Relaxed structures: Cd3ZnS3Se

Films of Cd3ZnS3Se with (010) faces were cut to different thicknesses. Each has the bulk's composition, and bare surfaces. Indices refer to the conventional cell of the ordered crystal (Cm). The in-plane lattice was held at the bulk's, and all atoms relaxed.

Cd3ZnS3Se (Cm), relaxed in HSE06:
{"group": "Cm", "cell": {"a": 15.3, "b": 4.112, "c": 7.15, "beta": 117.79}, "sites": [["Cd", "2a", 0, 0.5, 0.1669], ["Cd", "2a", 0.2437, 0.5, 0.0709], ["Cd", "2a", 0.2478, 0, 0.5882], ["S", "2a", 0.0553, 0.5, 0.8745], ["S", "2a", 0.0599, 0, 0.4086], ["S", "2a", 0.3123, 0, 0.9815], ["Se", "2a", 0.3218, 0.5, 0.4854], ["Zn", "2a", 0.0051, 0, 0.67]]}

Cd3ZnS3Se (Cm), relaxed in PBEsol:
{"group": "Cm", "cell": {"a": 15.152, "b": 4.06, "c": 7.067, "beta": 117.73}, "sites": [["Cd", "2a", 0.0002, 0.5, 0.1666], ["Cd", "2a", 0.2429, 0.5, 0.0702], ["Cd", "2a", 0.2473, 0, 0.5878], ["S", "2a", 0.0548, 0.5, 0.8732], ["S", "2a", 0.0599, 0, 0.4095], ["S", "2a", 0.3126, 0, 0.9821], ["Se", "2a", 0.3227, 0.5, 0.4858], ["Zn", "2a", 0.0055, 0, 0.6707]]}

The (010) surface of Cd3ZnS3Se (Cm), 4.1 Å film, relaxed in HSE06:
16
Lattice="13.5357 0.0005 0 -0.009 7.1498 0 0 0 15.0302" pbc="T T F"
S 11.111 5.971 6.137
Se 4.436 5.954 6.316
S 7.632 1.087 6.432
S 0.956 1.277 6.512
Cd 10.006 0.823 7.051
Zn 6.664 6.307 7.149
Cd 13.361 6.303 7.08
Cd 3.271 0.88 7.288
Cd 10.034 4.455 7.743
Cd 6.597 2.728 7.95
Zn 13.436 2.733 7.881
Cd 3.234 4.398 7.979
S 7.719 4.852 8.518
S 0.859 4.662 8.598
Se 11.209 2.379 8.714
S 4.348 2.395 8.893

The (010) surface of Cd3ZnS3Se (Cm), 4.1 Å film, relaxed in PBEsol:
16
Lattice="13.4117 0.0001 0 -0.0091 7.0667 0 0 0 15.0302" pbc="T T F"
S 11.008 5.914 6.122
Se 4.405 5.906 6.301
S 7.567 1.058 6.42
S 0.942 1.251 6.501
Cd 9.919 0.822 7.087
Cd 13.23 6.212 7.104
Zn 6.605 6.224 7.165
Cd 3.233 0.879 7.312
Cd 9.934 4.413 7.718
Cd 6.529 2.679 7.926
Zn 13.316 2.691 7.865
Cd 3.208 4.355 7.943
S 7.643 4.784 8.529
S 0.857 4.592 8.61
Se 11.115 2.373 8.729
S 4.307 2.381 8.908

The (010) surface of Cd3ZnS3Se (Cm), 4.1 Å film, relaxed in r2SCAN:
16
Lattice="13.5233 -0.0003 0 -0.0094 7.1298 0 0 0 15.0302" pbc="T T F"
S 11.101 5.951 6.115
Se 4.445 5.937 6.315
S 7.621 1.079 6.427
S 0.954 1.283 6.517
Cd 9.996 0.814 7.062
Cd 13.34 6.287 7.088
Zn 6.659 6.294 7.152
Cd 3.267 0.872 7.305
Cd 10.024 4.437 7.725
Cd 6.583 2.722 7.942
Zn 13.425 2.729 7.878
Cd 3.229 4.379 7.968
S 7.711 4.848 8.513
S 0.855 4.644 8.604
Se 11.211 2.372 8.715
S 4.344 2.386 8.916

The (010) surface of Cd3ZnS3Se (Cm), 6.1 Å film, relaxed in HSE06:
24
Lattice="13.5357 0.0005 0 -0.009 7.1498 0 0 0 17.0604" pbc="T T F"
Se 4.396 5.816 6.241
S 11.015 5.776 6.303
S 7.563 1.215 6.401
S 0.847 1.367 6.506
Cd 9.948 0.784 6.762
Cd 3.239 0.879 6.789
Cd 13.345 6.302 6.844
Zn 6.612 6.375 6.932
Se 11.179 2.314 8.53
Zn 0.225 2.384 8.53
S 4.309 2.363 8.53
Cd 6.885 2.453 8.53
S 0.89 4.708 8.53
Cd 3.498 4.781 8.53
Cd 10.247 4.81 8.53
S 7.608 4.963 8.53
Zn 6.612 6.375 10.128
Cd 13.345 6.302 10.217
Cd 9.948 0.784 10.299
Cd 3.239 0.879 10.271
S 0.847 1.367 10.555
S 7.563 1.215 10.659
Se 4.396 5.816 10.819
S 11.015 5.776 10.757

The (010) surface of Cd3ZnS3Se (Cm), 6.1 Å film, relaxed in PBEsol:
24
Lattice="13.4117 0.0001 0 -0.0091 7.0667 0 0 0 17.0604" pbc="T T F"
Se 4.369 5.735 6.25
S 10.913 5.689 6.304
S 7.493 1.207 6.406
S 0.836 1.371 6.514
Cd 3.199 0.843 6.843
Cd 9.851 0.754 6.82
Cd 13.208 6.249 6.896
Zn 6.548 6.315 6.98
Se 11.099 2.301 8.53
Zn 0.232 2.35 8.53
S 4.276 2.35 8.53
Cd 6.826 2.412 8.53
S 0.89 4.642 8.53
Cd 3.466 4.748 8.53
Cd 10.152 4.773 8.53
S 7.545 4.897 8.53
Zn 6.548 6.315 10.081
Cd 3.199 0.843 10.217
Cd 9.851 0.754 10.241
Cd 13.208 6.249 10.164
S 0.836 1.371 10.546
S 7.493 1.207 10.654
Se 4.369 5.735 10.811
S 10.913 5.689 10.757

The (010) surface of Cd3ZnS3Se (Cm), 6.1 Å film, relaxed in r2SCAN:
24
Lattice="13.5233 -0.0003 0 -0.0094 7.1298 0 0 0 17.0604" pbc="T T F"
Se 4.409 5.795 6.242
S 11.003 5.742 6.294
S 7.551 1.211 6.4
S 0.844 1.378 6.512
Cd 9.931 0.764 6.785
Cd 3.232 0.862 6.809
Cd 13.323 6.296 6.866
Zn 6.599 6.373 6.958
Se 11.185 2.303 8.53
Zn 0.23 2.377 8.53
S 4.311 2.362 8.53
Cd 6.882 2.453 8.53
S 0.892 4.684 8.53
Cd 3.496 4.777 8.53
Cd 10.241 4.796 8.53
S 7.602 4.962 8.53
Zn 6.599 6.373 10.103
Cd 13.323 6.296 10.194
Cd 9.931 0.764 10.275
Cd 3.232 0.862 10.252
S 0.844 1.378 10.548
S 7.551 1.211 10.661
S 11.003 5.742 10.766
Se 4.409 5.795 10.818

The (010) surface of Cd3ZnS3Se (Cm), 8.1 Å film, relaxed in HSE06:
32
Lattice="13.5357 0.0005 0 -0.009 7.1498 0 0 0 19.0906" pbc="T T F"
S 11.008 5.846 6.173
Se 4.398 5.851 6.18
S 7.54 1.151 6.391
S 0.856 1.334 6.555
Cd 9.931 0.802 6.813
Cd 13.288 6.309 6.941
Cd 3.229 0.84 6.959
Zn 6.581 6.339 7.027
Cd 3.44 4.73 8.347
Cd 10.165 4.811 8.296
Cd 6.849 2.428 8.434
Zn 0.154 2.425 8.468
Se 11.151 2.364 8.516
S 0.87 4.701 8.535
S 4.293 2.36 8.64
S 7.587 4.912 8.564
S 0.823 1.337 10.527
S 11.056 5.935 10.451
S 7.642 1.126 10.555
Se 4.379 5.939 10.574
Zn 6.918 6 10.623
Cd 10.212 1.156 10.743
Cd 0.076 6.003 10.657
Cd 3.402 1.236 10.794
Cd 6.524 2.734 12.15
Zn 13.353 2.764 12.063
Cd 9.992 4.416 12.132
Cd 3.159 4.377 12.277
S 7.619 4.909 12.536
S 0.767 4.725 12.7
S 4.244 2.27 12.918
Se 11.171 2.276 12.91

The (010) surface of Cd3ZnS3Se (Cm), 8.1 Å film, relaxed in PBEsol:
32
Lattice="13.4117 0.0001 0 -0.0091 7.0667 0 0 0 19.0906" pbc="T T F"
Se 4.367 5.779 6.193
S 10.904 5.767 6.179
S 7.47 1.143 6.413
S 0.846 1.326 6.589
Cd 9.833 0.771 6.891
Cd 3.189 0.802 7.039
Cd 13.144 6.247 7.007
Zn 6.512 6.279 7.074
Cd 10.065 4.769 8.301
Cd 3.412 4.691 8.354
Se 11.065 2.349 8.538
Zn 0.16 2.388 8.496
Cd 6.793 2.391 8.458
S 0.87 4.633 8.545
S 7.517 4.853 8.572
S 4.261 2.344 8.664
S 10.962 5.877 10.426
S 7.58 1.099 10.545
S 0.816 1.319 10.519
Cd 0.082 5.924 10.633
Se 4.355 5.883 10.552
Zn 6.861 5.921 10.595
Cd 10.122 1.158 10.737
Cd 3.364 1.236 10.79
Zn 13.223 2.746 12.017
Cd 6.443 2.714 12.084
Cd 9.89 4.335 12.051
Cd 3.123 4.305 12.2
S 7.547 4.86 12.501
S 0.76 4.677 12.677
S 4.203 2.234 12.911
Se 11.078 2.246 12.898

The (010) surface of Cd3ZnS3Se (Cm), 8.1 Å film, relaxed in r2SCAN:
32
Lattice="13.5233 -0.0003 0 -0.0094 7.1298 0 0 0 19.0906" pbc="T T F"
Se 4.408 5.832 6.181
S 10.996 5.821 6.155
S 7.528 1.144 6.393
S 0.855 1.338 6.582
Cd 9.916 0.784 6.846
Cd 3.222 0.818 7.002
Zn 6.567 6.334 7.046
Cd 13.257 6.299 6.974
Cd 3.44 4.722 8.347
Cd 10.15 4.799 8.284
Cd 6.848 2.422 8.44
Zn 0.157 2.419 8.485
Se 11.154 2.361 8.521
S 0.873 4.676 8.54
S 7.575 4.908 8.56
S 4.296 2.357 8.661
S 11.053 5.922 10.43
S 0.818 1.344 10.53
S 7.639 1.111 10.55
Se 4.388 5.926 10.569
Zn 6.914 5.983 10.605
Cd 10.206 1.157 10.743
Cd 0.082 5.987 10.65
Cd 3.393 1.235 10.807
Zn 13.333 2.768 12.045
Cd 6.5 2.735 12.116
Cd 9.979 4.383 12.088
Cd 3.149 4.349 12.245
S 7.612 4.903 12.509
S 0.762 4.709 12.698
S 4.239 2.256 12.935
Se 11.174 2.267 12.909

The (010) surface of Cd3ZnS3Se (Cm), 10.2 Å film, relaxed in HSE06:
40
Lattice="13.5357 0.0005 0 -0.009 7.1498 0 0 0 21.1207" pbc="T T F"
Se 4.407 5.822 6.15
S 10.963 5.801 6.228
S 7.512 1.171 6.399
S 0.827 1.313 6.567
Cd 3.213 0.818 6.839
Cd 9.899 0.787 6.758
Cd 13.256 6.291 6.919
Zn 6.57 6.35 7.022
Cd 3.433 4.754 8.348
Se 11.156 2.375 8.415
Cd 10.159 4.828 8.413
Zn 0.151 2.386 8.516
S 4.286 2.379 8.477
Cd 6.842 2.441 8.472
S 0.863 4.668 8.493
S 7.574 4.927 8.582
S 7.639 1.147 10.56
Cd 10.206 1.169 10.56
S 0.803 1.307 10.56
Cd 3.372 1.28 10.56
S 11.048 5.921 10.56
Cd 0.082 5.953 10.56
Se 4.348 5.962 10.56
Zn 6.855 6.044 10.56
S 7.574 4.927 12.539
Zn 0.151 2.386 12.604
S 4.286 2.379 12.644
Cd 6.842 2.441 12.649
S 0.863 4.668 12.628
Se 11.156 2.375 12.706
Cd 10.159 4.828 12.707
Cd 3.433 4.754 12.773
Zn 6.57 6.35 14.098
Cd 13.256 6.291 14.202
Cd 3.213 0.818 14.282
Cd 9.899 0.787 14.362
S 0.827 1.313 14.554
S 7.512 1.171 14.722
S 10.963 5.801 14.893
Se 4.407 5.822 14.971

The (010) surface of Cd3ZnS3Se (Cm), 10.2 Å film, relaxed in PBEsol:
40
Lattice="13.4117 0.0001 0 -0.0091 7.0667 0 0 0 21.1207" pbc="T T F"
Se 4.381 5.743 6.179
S 10.858 5.716 6.255
S 7.439 1.163 6.433
S 0.815 1.307 6.609
Cd 9.797 0.755 6.847
Cd 3.172 0.773 6.927
Cd 13.11 6.232 7.003
Zn 6.503 6.289 7.089
Se 11.071 2.36 8.438
Cd 3.401 4.713 8.369
Cd 10.057 4.786 8.439
Zn 0.156 2.354 8.548
S 4.254 2.36 8.501
Cd 6.784 2.408 8.503
S 0.861 4.603 8.519
S 7.503 4.869 8.612
S 7.58 1.126 10.56
Cd 10.122 1.164 10.56
S 0.795 1.296 10.56
Cd 3.337 1.274 10.56
Cd 0.09 5.886 10.56
Se 4.318 5.897 10.56
S 10.956 5.854 10.56
Zn 6.795 5.977 10.56
S 7.503 4.869 12.509
Zn 0.156 2.354 12.573
S 4.254 2.36 12.62
Cd 6.784 2.408 12.618
S 0.861 4.603 12.602
Se 11.071 2.36 12.683
Cd 10.057 4.786 12.682
Cd 3.401 4.713 12.751
Zn 6.503 6.289 14.031
Cd 13.11 6.232 14.118
Cd 3.172 0.773 14.194
Cd 9.797 0.755 14.274
S 0.815 1.307 14.511
S 7.439 1.163 14.688
Se 4.381 5.743 14.942
S 10.858 5.716 14.866

The (010) surface of Cd3ZnS3Se (Cm), 10.2 Å film, relaxed in r2SCAN:
40
Lattice="13.5233 -0.0003 0 -0.0094 7.1298 0 0 0 21.1207" pbc="T T F"
Se 4.423 5.798 6.154
S 10.946 5.771 6.224
S 7.498 1.166 6.408
S 0.825 1.313 6.591
Cd 9.88 0.769 6.795
Cd 3.207 0.791 6.873
Cd 13.223 6.28 6.956
Zn 6.558 6.345 7.053
Se 11.16 2.371 8.418
Cd 3.432 4.747 8.352
Cd 10.144 4.817 8.419
Zn 0.154 2.379 8.529
S 4.288 2.375 8.483
Cd 6.84 2.44 8.484
S 0.866 4.642 8.499
S 7.561 4.927 8.595
S 7.639 1.137 10.56
Cd 10.205 1.17 10.56
S 0.794 1.312 10.56
Cd 3.361 1.284 10.56
Cd 0.091 5.936 10.56
S 11.046 5.903 10.56
Se 4.352 5.951 10.56
Zn 6.845 6.035 10.56
S 7.561 4.927 12.526
Zn 0.154 2.379 12.592
S 4.288 2.375 12.638
Cd 6.84 2.44 12.636
S 0.866 4.642 12.621
Se 11.16 2.371 12.703
Cd 10.144 4.817 12.701
Cd 3.432 4.747 12.769
Zn 6.558 6.345 14.068
Cd 3.207 0.791 14.248
Cd 13.223 6.28 14.165
Cd 9.88 0.769 14.326
S 0.825 1.313 14.53
S 7.498 1.166 14.712
S 10.946 5.771 14.896
Se 4.423 5.798 14.966
